Relaxed structures: GeSi5

In GeSi5, one Si atom in 40 (site 1 of 7) was replaced by B or Ga. All runs used one cell of 48 atoms, in which the atoms and the lattice relaxed.

B substituting for Si (site 1 of 7) in GeSi5 (Pmm2), 1 in 40, relaxed in r2SCAN:
48
Lattice="-7.6791 0.0008 -5.4446 7.6791 0.0008 -5.4446 0 -11.5699 0.0018" pbc="T T T"
Si -1.938 -7.648 -9.51
Si -1.857 -3.89 -9.499
B 1.92 -3.902 -9.509
Si 0.216 -3.879 -8.32
Si 0.002 -7.68 -8.17
Si -3.811 -3.875 -8.158
Si 0.002 -0.012 -8.171
Si -3.853 -7.669 -8.132
Si -3.853 -0.018 -8.135
Si -0.006 -9.632 -6.854
Si 3.845 -9.632 -6.854
Si 0.025 -1.986 -6.9
Si 3.815 -1.986 -6.9
Si -3.836 -9.63 -6.83
Si 0.023 -5.736 -6.839
Si 3.817 -5.736 -6.839
Si -3.883 -1.962 -6.799
Si -3.883 -5.754 -6.737
Si -1.902 -5.757 -5.47
Si 1.92 -5.785 -5.451
Si 5.742 -5.757 -5.47
Ge -1.899 -1.97 -5.469
Ge 5.739 -1.97 -5.469
Ge -5.759 -9.625 -5.428
Ge -1.907 -9.625 -5.421
Ge 1.92 -9.625 -5.447
Ge 5.746 -9.625 -5.421
Ge 1.92 -1.944 -5.448
Si -5.759 -5.576 -5.286
Ge -5.759 -2.15 -5.29
Si 1.92 -7.676 -4.061
Si -5.759 -7.625 -4.084
Si -1.901 -7.649 -4.065
Si -1.982 -3.891 -4.055
Si 1.92 -3.892 -4.063
Si -5.759 -0.051 -4.089
Si -1.901 -0.026 -4.071
Si 1.92 0 -4.067
Si 5.741 -0.026 -4.071
Si -4.056 -3.88 -2.875
Si -3.841 -7.681 -2.726
Si 0.013 -7.67 -2.687
Si -0.029 -3.875 -2.713
Si -3.841 -0.013 -2.727
Si 0.013 -0.019 -2.69
Si -0.004 -9.63 -1.386
Si 0.043 -1.963 -1.354
Si 0.043 -5.755 -1.293

B substituting for Si (site 1 of 7) in GeSi5 (Pmm2), 1 in 40, relaxed in PBEsol:
48
Lattice="-7.6629 0.0007 -5.433 7.6629 0.0007 -5.433 0 -11.5535 0.0015" pbc="T T T"
Si -1.936 -7.631 -9.49
Si -1.849 -3.887 -9.474
B 1.916 -3.896 -9.49
Si 0.226 -3.875 -8.31
Si 0.002 -7.666 -8.154
Si 0.002 -0.014 -8.154
Si -3.845 -7.655 -8.112
Si -3.801 -3.871 -8.14
Si -3.846 -0.02 -8.114
Si 0.026 -1.989 -6.891
Si 3.806 -1.989 -6.891
Si -3.825 -9.615 -6.818
Si -0.008 -9.617 -6.845
Si 3.84 -9.617 -6.845
Si 0.024 -5.723 -6.828
Si 3.808 -5.723 -6.828
Si -3.88 -1.961 -6.783
Si -3.88 -5.745 -6.718
Si -1.897 -5.745 -5.462
Si 5.728 -5.745 -5.462
Ge -1.894 -1.973 -5.46
Ge 5.725 -1.973 -5.46
Ge -5.747 -9.61 -5.416
Ge -1.901 -9.61 -5.403
Ge 1.916 -9.61 -5.438
Ge 5.732 -9.61 -5.403
Si 1.916 -5.777 -5.44
Ge 1.916 -1.943 -5.436
Si -5.747 -5.559 -5.267
Ge -5.747 -2.156 -5.271
Si 1.916 -7.665 -4.052
Si -5.747 -7.61 -4.078
Si -1.895 -7.632 -4.057
Si 1.916 -3.889 -4.052
Si -5.747 -0.054 -4.084
Si -1.895 -0.031 -4.062
Si 1.916 0.001 -4.059
Si 5.727 -0.031 -4.062
Si -1.983 -3.888 -4.041
Si -4.058 -3.876 -2.877
Si -3.833 -7.667 -2.72
Si 0.014 -7.656 -2.679
Si -0.03 -3.872 -2.707
Si -3.833 -0.015 -2.721
Si 0.014 -0.02 -2.681
Si -0.006 -9.616 -1.385
Si 0.048 -5.746 -1.285
Si 0.049 -1.962 -1.35

Ga substituting for Si (site 1 of 7) in GeSi5 (Pmm2), 1 in 40, relaxed in r2SCAN:
48
Lattice="-7.7351 -0.0005 -5.4837 7.7351 -0.0005 -5.4837 0 -11.6489 -0.001" pbc="T T T"
Si -1.921 -11.639 -9.581
Si -1.921 -7.743 -9.582
Si 1.934 -7.732 -9.595
Si -1.935 -3.916 -9.571
Ga 1.934 -3.93 -9.577
Si 0.008 -7.746 -8.221
Si 3.86 -7.746 -8.221
Si -3.874 -3.899 -8.217
Si -0.022 -3.9 -8.194
Si 3.89 -3.9 -8.194
Si 0.008 -0.002 -8.223
Si 3.859 -0.002 -8.223
Si -3.875 -9.7 -6.898
Si 0.002 -9.699 -6.891
Si 3.865 -9.699 -6.891
Si -3.872 -5.838 -6.85
Si -0.019 -1.952 -6.886
Si 3.887 -1.952 -6.886
Si -3.877 -1.936 -6.9
Si -0.018 -5.821 -6.831
Si 3.886 -5.821 -6.831
Ge -5.801 -9.695 -5.48
Ge -1.941 -9.693 -5.496
Ge 1.934 -9.693 -5.484
Ge 5.808 -9.693 -5.496
Si -5.801 -5.845 -5.501
Si -1.947 -5.83 -5.468
Si 1.934 -5.823 -5.485
Si 5.815 -5.83 -5.468
Ge -5.801 -1.953 -5.485
Ge 1.934 -1.956 -5.487
Ge -1.95 -1.95 -5.468
Ge 5.817 -1.95 -5.468
Si -1.946 -11.639 -4.098
Si -1.947 -7.742 -4.098
Si 1.934 -7.73 -4.1
Si -1.933 -3.916 -4.087
Si 1.934 -3.916 -4.102
Si -5.801 -0.005 -4.112
Si 1.934 -0.001 -4.099
Si -0.008 -11.644 -2.755
Si 3.876 -11.644 -2.755
Si -0.009 -7.752 -2.754
Si 3.877 -7.752 -2.754
Si 0.006 -3.899 -2.733
Si 0.007 -9.699 -1.414
Si 0.005 -5.838 -1.367
Si 0.01 -1.935 -1.417

Ga substituting for Si (site 1 of 7) in GeSi5 (Pmm2), 1 in 40, relaxed in PBEsol:
48
Lattice="-7.7203 -0.0005 -5.473 7.7203 -0.0005 -5.473 0 -11.6347 -0.0012" pbc="T T T"
Si -1.915 -11.623 -9.563
Si -1.915 -7.733 -9.563
Si 1.93 -7.72 -9.576
Si -1.932 -3.914 -9.551
Ga 1.93 -3.93 -9.555
Si 0.009 -7.734 -8.204
Si 3.851 -7.734 -8.204
Si -3.867 -3.896 -8.2
Si -0.022 -3.897 -8.178
Si 3.882 -3.897 -8.178
Si 0.01 -0.001 -8.206
Si 3.85 -0.001 -8.206
Si -3.869 -9.687 -6.889
Si 0.004 -9.686 -6.88
Si 3.857 -9.686 -6.88
Si -0.021 -1.951 -6.874
Si 3.882 -1.951 -6.874
Si -3.87 -1.934 -6.89
Si -3.864 -5.832 -6.837
Si -0.02 -5.814 -6.815
Si 3.88 -5.814 -6.815
Ge -5.79 -9.682 -5.467
Ge -1.938 -9.68 -5.487
Ge 1.93 -9.679 -5.471
Ge 5.798 -9.68 -5.487
Si -5.79 -5.836 -5.491
Si -1.945 -5.823 -5.456
Si 1.93 -5.815 -5.476
Si 5.805 -5.823 -5.456
Ge -5.79 -1.957 -5.472
Ge 1.93 -1.956 -5.478
Ge -1.948 -1.948 -5.455
Ge 5.808 -1.948 -5.455
Si -1.945 -11.623 -4.09
Si -1.945 -7.732 -4.09
Si 1.93 -7.717 -4.091
Si -1.929 -3.913 -4.078
Si 1.93 -3.913 -4.093
Si -5.79 -0.006 -4.105
Si 1.93 -0.003 -4.091
Si -0.009 -11.63 -2.751
Si 3.869 -11.63 -2.751
Si -0.01 -7.741 -2.75
Si 3.871 -7.741 -2.75
Si 0.007 -3.896 -2.727
Si 0.009 -9.686 -1.416
Si 0.004 -5.831 -1.364
Si 0.01 -1.933 -1.417
